Relaxed structures: CuTe2Cl

Biaxial strain was applied to a sheet of CuTe2Cl in its plane. Positive strain is tensile. Only the atoms relaxed in the strained cells.

A sheet of CuTe2Cl, relaxed in PBEsol (GPAW):
8
Lattice="5.0666 0 0 0 7.9605 0 0 0 15.7828" pbc="T T F"
Cl 1.981 1.368 6.493
Te 4.055 4.082 6.727
Te 4.974 6.616 6.727
Cu 3.248 0.058 7.891
Cu 0.715 2.679 7.891
Te 2.441 4.082 9.056
Te 1.522 6.616 9.056
Cl 4.515 1.368 9.29

A sheet of CuTe2Cl, +1.2% biaxial strain in its plane, relaxed in PBEsol (GPAW):
8
Lattice="5.1281 0 0 0 8.0554 0 0 0 15.7828" pbc="T T F"
Cl 2.005 1.385 6.528
Te 4.125 4.142 6.74
Te 5.014 6.683 6.74
Cu 3.287 0.048 7.891
Cu 0.723 2.721 7.891
Te 2.45 4.142 9.043
Te 1.561 6.683 9.043
Cl 4.569 1.385 9.254

A sheet of CuTe2Cl, +2.4% biaxial strain in its plane, relaxed in PBEsol (GPAW):
8
Lattice="5.1889 0 0 0 8.151 0 0 0 15.7828" pbc="T T F"
Cl 2.029 1.401 6.564
Te 4.194 4.203 6.754
Te 5.054 6.75 6.754
Cu 3.326 0.039 7.891
Cu 0.732 2.764 7.891
Te 2.459 4.203 9.029
Te 1.599 6.75 9.029
Cl 4.624 1.401 9.218

A sheet of CuTe2Cl, +3.6% biaxial strain in its plane, relaxed in PBEsol (GPAW):
8
Lattice="5.2497 0 0 0 8.2465 0 0 0 15.7828" pbc="T T F"
Cl 2.053 1.418 6.599
Te 4.261 4.265 6.767
Te 5.095 6.817 6.767
Cu 3.365 0.031 7.891
Cu 0.741 2.804 7.891
Te 2.47 4.265 9.016
Te 1.636 6.817 9.016
Cl 4.678 1.418 9.184
